Relaxed structures: SrHfO3

The crystal structure of SrHfO3 was changed from Cmcm to I4/mcm, Pnma, P4/mbm or Pm-3m. The composition was held, and the atoms and the lattice relaxed within each structure's symmetry.

SrHfO3 (Pnma), relaxed in PBEsol (Quantum ESPRESSO):
{"group": "Pnma", "cell": {"a": 5.78, "b": 8.126, "c": 5.739}, "sites": [["Hf", "4b", 0, 0, 0.5], ["O", "4c", 0.0175, 0.75, 0.5735], ["O", "8d", 0.2163, 0.5388, 0.2161], ["Sr", "4c", 0.0293, 0.25, 0.9932]]}

SrHfO3 (P4/mbm), unstable to distortion according to a learned potential, relaxed in PBEsol (Quantum ESPRESSO):
{"group": "P4/mbm", "cell": {"a": 5.72, "c": 4.141}, "sites": [["Hf", "2b", 0, 0, 0.5], ["O", "2a", 0, 0, 0], ["O", "4h", 0.1952, 0.3048, 0.5], ["Sr", "2d", 0, 0.5, 0]]}

SrHfO3 (Pm-3m), unstable to distortion according to a learned potential, relaxed in PBEsol (Quantum ESPRESSO):
{"group": "Pm-3m", "cell": {"a": 4.106}, "sites": [["Hf", "1a", 0, 0, 0], ["O", "3d", 0, 0, 0.5], ["Sr", "1b", 0.5, 0.5, 0.5]]}
